Relaxed structures: BaAg2SiSe2Te2

Films of BaAg2SiSe2Te2 with (100) faces were cut to different thicknesses. Each has the bulk's composition, and bare surfaces. Indices refer to the conventional cell of the ordered crystal (C2). The in-plane lattice was held at the bulk's, and all atoms relaxed.

The (100) surface of BaAg2SiSe2Te2 (C2), 3.7 Å film, relaxed in HSE06:
8
Lattice="8.5729 0 0 0 7.2759 0 0 0 16.012" pbc="T T F"
Te 7.147 6.128 6.54
Se 4.211 1.649 6.809
Ba 1.513 0.247 8.006
Si 5.598 0.247 8.006
Ag 4.339 3.885 8.006
Ag 7.229 3.885 8.006
Se 4.211 6.121 9.203
Te 7.147 1.642 9.472

The (100) surface of BaAg2SiSe2Te2 (C2), 3.7 Å film, relaxed in PBEsol:
8
Lattice="8.3824 0 0 0 7.2085 0 0 0 16.012" pbc="T T F"
Te 7 6.04 6.529
Se 4.107 1.664 6.8
Ba 1.473 0.244 8.006
Si 5.478 0.244 8.006
Ag 4.259 3.849 8.006
Ag 7.048 3.849 8.006
Se 4.107 6.033 9.212
Te 7 1.658 9.483

The (100) surface of BaAg2SiSe2Te2 (C2), 3.7 Å film, relaxed in r2SCAN:
8
Lattice="8.5515 0 0 0 7.2763 0 0 0 16.012" pbc="T T F"
Te 7.123 6.114 6.526
Se 4.209 1.659 6.803
Ba 1.507 0.247 8.006
Si 5.586 0.247 8.006
Ag 4.356 3.885 8.006
Ag 7.175 3.885 8.006
Se 4.209 6.11 9.209
Te 7.123 1.656 9.486

The (100) surface of BaAg2SiSe2Te2 (C2), 7.3 Å film, relaxed in HSE06:
16
Lattice="8.5729 0 0 0 7.2759 0 0 0 19.6791" pbc="T T F"
Te 7.257 6.259 6.255
Se 4.131 1.474 6.531
Si 5.602 0.204 7.695
Ag 7.199 4.052 7.764
Ag 4.263 3.581 8.038
Ba 1.524 0.16 8.133
Se 4.415 6.004 9.028
Te 7.002 1.766 9.184
Te 2.715 2.612 10.495
Se 0.129 5.649 10.651
Ba 5.811 4.218 11.546
Ag 8.55 0.797 11.641
Ag 2.913 0.326 11.915
Si 1.315 4.174 11.984
Se 8.417 2.904 13.148
Te 2.97 5.395 13.424

The (100) surface of BaAg2SiSe2Te2 (C2), 7.3 Å film, relaxed in PBEsol:
16
Lattice="8.3824 0 0 0 7.2085 0 0 0 19.6791" pbc="T T F"
Te 6.963 6.081 6.369
Se 4.017 1.579 6.591
Si 5.443 0.284 7.767
Ba 1.398 0.19 8.033
Ag 4.389 3.546 8.24
Ag 7.174 4.354 8.422
Se 4.24 6.005 9.133
Te 6.849 1.8 9.3
Te 2.658 2.537 10.379
Se 0.049 5.541 10.546
Ag 2.983 7.192 11.257
Ag 0.198 0.792 11.439
Ba 5.589 4.147 11.647
Si 1.252 4.054 11.912
Se 8.208 2.758 13.088
Te 2.771 5.464 13.31

The (100) surface of BaAg2SiSe2Te2 (C2), 7.3 Å film, relaxed in r2SCAN:
16
Lattice="8.5515 0 0 0 7.2763 0 0 0 19.6791" pbc="T T F"
Te 7.129 6.206 6.324
Se 4.133 1.564 6.565
Si 5.562 0.279 7.753
Ba 1.466 0.187 8.054
Ag 4.389 3.675 8.073
Ag 7.26 4.24 8.166
Se 4.356 6.088 9.115
Te 6.995 1.778 9.28
Te 2.719 2.6 10.399
Se 0.081 5.566 10.564
Ag 2.984 0.139 11.514
Ag 0.113 0.704 11.607
Ba 5.741 4.191 11.625
Si 1.286 4.099 11.926
Se 8.409 2.814 13.114
Te 2.853 5.449 13.356

The (100) surface of BaAg2SiSe2Te2 (C2), 11.0 Å film, relaxed in HSE06:
24
Lattice="8.5729 0 0 0 7.2759 0 0 0 23.3462" pbc="T T F"
Te 7.223 6.18 6.248
Se 4.168 1.466 6.476
Si 5.608 0.191 7.671
Ag 4.496 3.69 7.739
Ba 1.501 0.157 8.025
Ag 7.391 4.22 8.127
Se 4.402 5.985 8.97
Te 6.989 1.719 9.208
Te 2.754 2.706 10.203
Se 0.006 5.475 10.361
Ag 3.007 0.493 11.673
Ag 7.947 0.493 11.673
Si 1.289 4.131 11.673
Ba 5.716 4.131 11.673
Se 0.006 2.787 12.985
Te 2.754 5.556 13.143
Te 6.989 6.544 14.138
Se 4.402 2.277 14.377
Ag 7.391 4.043 15.219
Ba 1.501 0.83 15.321
Ag 4.496 4.573 15.608
Si 5.608 0.795 15.675
Se 4.168 6.796 16.87
Te 7.223 2.083 17.098

The (100) surface of BaAg2SiSe2Te2 (C2), 11.0 Å film, relaxed in PBEsol:
24
Lattice="8.3824 0 0 0 7.2085 0 0 0 23.3462" pbc="T T F"
Te 7.019 6.043 6.319
Se 4.063 1.5 6.569
Si 5.474 0.186 7.762
Ag 4.459 3.625 7.931
Ba 1.44 0.13 8.058
Ag 7.206 4.198 8.267
Se 4.258 5.92 9.084
Te 6.875 1.711 9.298
Te 2.702 2.654 10.169
Se 8.37 5.451 10.363
Ag 2.786 0.489 11.673
Ag 8.046 0.489 11.673
Si 1.281 4.093 11.673
Ba 5.576 4.093 11.673
Se 8.37 2.735 12.983
Te 2.702 5.532 13.177
Te 6.875 6.475 14.048
Se 4.258 2.266 14.263
Ag 7.206 3.988 15.079
Ba 1.44 0.848 15.288
Ag 4.459 4.561 15.415
Si 5.474 0.792 15.584
Se 4.063 6.686 16.777
Te 7.019 2.143 17.027

The (100) surface of BaAg2SiSe2Te2 (C2), 11.0 Å film, relaxed in r2SCAN:
24
Lattice="8.5515 0 0 0 7.2763 0 0 0 23.3462" pbc="T T F"
Te 7.167 6.148 6.248
Se 4.172 1.5 6.498
Si 5.591 0.201 7.694
Ag 4.524 3.702 7.8
Ba 1.488 0.144 8.005
Ag 7.335 4.198 8.128
Se 4.376 6.005 9.01
Te 6.998 1.718 9.237
Te 2.733 2.699 10.186
Se 8.547 5.475 10.35
Ag 2.852 0.493 11.673
Ag 8.188 0.493 11.673
Si 1.278 4.132 11.673
Ba 5.691 4.132 11.673
Se 8.547 2.788 12.997
Te 2.733 5.564 13.161
Te 6.998 6.545 14.109
Se 4.376 2.258 14.336
Ag 7.335 4.065 15.218
Ba 1.488 0.843 15.342
Ag 4.524 4.561 15.546
Si 5.591 0.786 15.652
Se 4.172 6.763 16.848
Te 7.167 2.115 17.098

The (100) surface of BaAg2SiSe2Te2 (C2), 14.7 Å film, relaxed in HSE06:
32
Lattice="8.5729 0 0 0 7.2759 0 0 0 27.0134" pbc="T T F"
Te 7.299 6.167 6.13
Se 4.183 1.402 6.368
Si 5.645 0.134 7.544
Ag 4.521 3.618 7.632
Ba 1.549 0.101 7.982
Ag 7.426 4.209 8.011
Se 4.458 5.913 8.84
Te 6.998 1.703 9.07
Te 2.736 2.662 10.132
Se 0.001 5.44 10.288
Ag 7.93 0.533 11.475
Ba 5.71 4.112 11.527
Si 1.289 4.102 11.598
Ag 3.119 0.75 12.015
Se 0.028 2.745 12.921
Te 2.749 5.554 13.056
Te 7.035 6.594 13.958
Se 4.315 2.126 14.093
Ag 7.406 4.122 14.998
Si 5.575 0.77 15.415
Ba 1.424 0.76 15.487
Ag 3.644 4.338 15.539
Se 4.288 6.707 16.725
Te 7.023 2.21 16.881
Te 2.712 3.168 17.943
Se 0.171 6.234 18.173
Ag 3.139 0.663 19.003
Ba 5.835 4.77 19.031
Ag 0.234 1.254 19.381
Si 1.358 4.738 19.47
Se 8.469 3.47 20.645
Te 3.013 5.981 20.884

The (100) surface of BaAg2SiSe2Te2 (C2), 14.7 Å film, relaxed in PBEsol:
32
Lattice="8.3824 0 0 0 7.2085 0 0 0 27.0134" pbc="T T F"
Te 7.088 6.049 6.252
Se 4.072 1.461 6.54
Si 5.514 0.148 7.698
Ag 4.472 3.567 7.918
Ba 1.476 0.071 8.056
Ag 7.228 4.213 8.209
Se 4.316 5.872 9.023
Te 6.897 1.716 9.214
Te 2.623 2.631 10.142
Se 8.332 5.449 10.376
Ag 8.233 0.62 11.493
Ba 5.552 4.049 11.592
Si 1.249 4.09 11.679
Ag 2.832 0.694 11.97
Se 8.349 2.745 13.023
Te 2.716 5.516 13.148
Te 6.907 6.519 13.865
Se 4.158 2.082 13.991
Ag 7.023 4.132 15.044
Si 5.44 0.736 15.334
Ba 1.361 0.778 15.421
Ag 4.042 4.207 15.52
Se 4.141 6.585 16.638
Te 6.814 2.195 16.872
Te 2.706 3.11 17.799
Se 0.124 6.163 17.991
Ag 3.037 0.613 18.804
Ba 5.667 4.755 18.957
Ag 0.28 1.259 19.096
Si 1.323 4.678 19.315
Se 8.263 3.365 20.473
Te 2.897 5.986 20.762

The (100) surface of BaAg2SiSe2Te2 (C2), 14.7 Å film, relaxed in r2SCAN:
32
Lattice="8.5515 0 0 0 7.2763 0 0 0 27.0134" pbc="T T F"
Te 7.228 6.162 6.153
Se 4.186 1.474 6.425
Si 5.628 0.18 7.6
Ag 4.54 3.673 7.721
Ba 1.526 0.109 7.967
Ag 7.361 4.198 8.016
Se 4.426 5.972 8.913
Te 7.017 1.728 9.133
Te 2.685 2.69 10.121
Se 8.532 5.474 10.309
Ag 8.351 0.588 11.487
Si 1.259 4.129 11.633
Ba 5.673 4.111 11.554
Ag 2.901 0.671 11.885
Se 8.536 2.791 12.975
Te 2.731 5.561 13.103
Te 7.007 6.587 13.911
Se 4.261 2.08 14.038
Ag 7.177 4.201 15.129
Si 5.535 0.743 15.38
Ba 1.397 0.761 15.459
Ag 4.075 4.284 15.526
Se 4.256 6.674 16.705
Te 6.961 2.181 16.892
Te 2.741 3.144 17.88
Se 0.15 6.176 18.101
Ag 3.086 0.674 18.998
Ba 5.802 4.763 19.046
Ag 0.264 1.199 19.293
Si 1.352 4.691 19.413
Se 8.461 3.397 20.588
Te 2.952 5.986 20.86
